In4AuSb5 (I-4)

This crystal was derived from In4GaSb5 (I-4; itself made from InSb by substitution) by replacing Ga by Au.

Method
The geometry is from r2SCAN (our DFT code, 500 eV cutoff) under symmetry constraints. Values from the hybrid HSE06 (our DFT code), PBEsol (our DFT code) and the machine-learned potential PET-MAD-S 1.6 follow a separate relaxation.

Computing times, on virtual CPUs of a shared Intel Xeon server
Method | k-points | One run
r2SCAN (our DFT code) | 6×6×6 | 4.7 min on 2 CPUs
r2SCAN (VASP) | 6×6×6 | not given
PBEsol (our DFT code) | 6×6×6 | 2.6 min on 2 CPUs
r2SCAN+D3(BJ) (our DFT code) | 6×6×6 | 3.7 min on 2 CPUs
HSE06 (our DFT code) | 6×6×6 | 2.8 min on 16 CPUs
PET-MAD-S 1.6 | n/a | under 1 s on 1 CPU
One run is the wall time to compute the 10-atom cell from scratch, at fixed geometry with those k-points, plus any analysis of its bands, orbitals and charges, which differs between methods.

HSE06 tends to make a metal's bands too wide and its moments too large, so a GGA is often nearer to measurement. The density of states is a broadened average over interpolated bands, and can be 20% or more from the value at the Fermi level itself.

Structure
The crystal is tetragonal (I-4). Its primitive cell in POSCAR format:
In4AuSb5
1.0
-5.2122 5.2122 3.1174
5.2122 -5.2122 3.1174
5.2122 5.2122 -3.1174
Au In Sb
1 4 5
Direct
0.75 0.25 0.5
0.5399 0.6522 0.7
0.1601 0.4601 0.1124
0.3478 0.0477 0.8876
0.9523 0.8399 0.3
0.1691 0.5773 0.7938
0.7835 0.3752 0.2062
0.4227 0.2165 0.5918
0 0 0
0.6248 0.8309 0.4082

Properties
Property | Method and value
Formation energy (eV/atom) | r2SCAN gives −0.118, HSE06 gives −0.087, PBEsol gives 0.012, PET-MAD-S 1.6 gives −0.110
Volume per atom (Å³) | r2SCAN gives 33.88, HSE06 gives 33.67, PBEsol gives 33.40, PET-MAD-S 1.6 gives 33.60
Bulk modulus (GPa) | PET-MAD-S 1.6 gives 48
Density of states at E_F (states/eV per atom) | r2SCAN gives 0.40, HSE06 gives 0.28, PBEsol gives 0.47

It has no band gap in r2SCAN. It has none in HSE06 either.

Stability
At 0 K, PET-MAD-S 1.6 finds no imaginary vibration in a supercell of 80 atoms.